Tetragonal FePt2In from first principles

The starting structure is that of Pt3Ga (P4/mbm), with the Pt on one of its sites replaced by Fe, and Ga replaced by In.

Method
VASP relaxed the atoms and the lattice in PBE, with PBE PAW potentials (Fe_pv, In_d, Pt), a 520 eV cutoff, Gaussian smearing of 0.1 eV and 5×5×4 k-points along the computed cell's own vectors. The spins are collinear and spin–orbit coupling is left out, so no moment has an orbital part. An atom's moment is the part within a sphere round it, so the atoms' moments needn't add up to the cell's. In a test, such moments on V to Ni lay typically 0.2 to 0.4 μB from measured ordered moments. In a test, a search of spin orders like the one below ended with antiparallel spins for three in four known antiferromagnets, and with parallel ones for seven in eight ferromagnets.

Computing times, on virtual CPUs of a shared server
Method | k-points | Work | Runs | Total CPU time
PBE (VASP) | 5×5×4 | 1 cell of 16 atoms, relaxed | 7 | 2 h
A total includes any relaxation, mostly from another method's geometry, and further runs for band edges, spin states, other properties or references, whose cells and meshes can differ.

The PBE formation energy is against the pure elements, each relaxed by the same method, and has no fitted corrections. In a test on known compounds, such values lay typically 0.05 eV per atom from measured enthalpies, and over 0.18 in one case of ten. It doesn't show whether the crystal is stable against other compounds.

Structure
The crystal is tetragonal (P4/mmm). Its 16-atom cell in POSCAR format:
FePt2In
1.0
5.7181 0 0
0 5.7181 0
0 0 7.8283
Fe In Pt
4 4 8
Direct
0.5 0.5 0.75
0.5 0.5 0.25
0 0 0.75
0 0 0.25
0 0.5 0.75
0.5 0 0.25
0 0.5 0.25
0.5 0 0.75
0.25 0.25 0
0.75 0.25 0.5
0.75 0.25 0
0.75 0.75 0
0.25 0.25 0.5
0.75 0.75 0.5
0.25 0.75 0.5
0.25 0.75 0

Spin moments in μB, in the same order of atoms:
PBE: 2.97 −2.97 2.97 −2.97 −0.02 0.02 0.02 −0.02 0.00 0.00 0.00 0.00 0.00 0.00 0.00 0.00

Results
Net spin moment of the 16-atom cell: PBE gives 0.00 μB
Formation energy: PBE gives −0.241 eV/atom
Volume: PBE gives 16.00 Å³ per atom

In PBE the state given has antiparallel spins that cancel, and no gap or one of under 0.1 eV. Its spins started with sizes of 3 μB on Fe. The crystal was first relaxed from a start with parallel spins, and two other patterns of signs were then tried at that geometry. The lower lay 83 meV per atom of Fe below the first state, so it was relaxed in its turn and is the one given. The first had parallel spins, with a net moment of 12.61 μB for this cell. An order that wasn't tried may lie lower. The relaxation kept the symmetry of the atoms and their starting spins. Any distortions of under 0.02 Å were then averaged out. The crystal started in the space group P4/mbm and ended in P4/mmm. That change may belong to this one state at 0 K, and need not be seen in a sample.